Computed properties of Mg2NiO3 (C2/m)

This crystal was derived from Mg2MnO3 (P-3m1) by replacing Mn by Ni.

Structure relaxed by r2SCAN in the program VASP. Also run on that structure: the hybrid HSE06 (VASP). Relaxed separately: PBEsol (VASP).

Computing times, on virtual CPUs of a shared Intel Xeon server
Method | k-points | One run
r2SCAN (VASP) | 9×6×9 | not given
r2SCAN (GPAW) | 9×6×9 | 66 min on 8 CPUs
PBEsol (VASP) | 9×6×9 | not given
SCAN+rVV10 (VASP) | 9×6×9 | not given
mBJ (VASP) | 9×6×9 | not given
HSE06 (VASP) | 5×3×5 | not given
One run is the wall time to compute the 12-atom cell from scratch, at fixed geometry with those k-points, plus any analysis of its bands, orbitals and charges, which differs between methods.

To within 0.02 Å, the relaxed crystal has the higher symmetry P-3m1. In a test of crystals so near a higher symmetry, about one in twenty had stopped over 1 meV per atom short of its minimum. Bulk Mg2NiO3 was computed with one antiparallel order, which can lower its symmetry. At its relaxed geometry under PBEsol, the parallel order ends about 25 meV per magnetic atom lower, so the moment, gap and stability given are not the ground state's.

data_Mg2NiO3
_symmetry_space_group_name_H-M 'C2/m'
_symmetry_Int_Tables_number 12
_cell_length_a 5.14
_cell_length_b 2.969
_cell_length_c 7.206
_cell_angle_alpha 90
_cell_angle_beta 90
_cell_angle_gamma 90
loop_
_atom_site_label
_atom_site_fract_x
_atom_site_fract_y
_atom_site_fract_z
O1 0 0 0.5
O2 0.6665 0 0.1682
Mg1 0.3332 0 0.3319
Ni1 0 0 0

At 0 K, the machine-learned potential MACE-MPA-0 finds no imaginary vibration in a supercell of 48 atoms.

Band gap (eV): r2SCAN gives 2.75, HSE06 gives 5.12, PBEsol gives 1.17
Formation energy (eV/atom): r2SCAN gives −2.422, PBEsol gives −2.085
Volume per atom (Å³): r2SCAN gives 9.17, PBEsol gives 9.17
Harmonic-mean electron mass (m_e): r2SCAN gives 2.281, PBEsol gives 1.956

In r2SCAN the gap is indirect; the valence edge is mainly Ni d and O p; the conduction edge is mainly Ni d. PBEsol+DMFT in the program w2dynamics has no result, as its self-consistent loop didn't settle.

The measured band gap is 4.5 eV (Doğan et al., 2024; on samples of about this composition whose sites are disordered), while HSE06 gives 5.12 eV.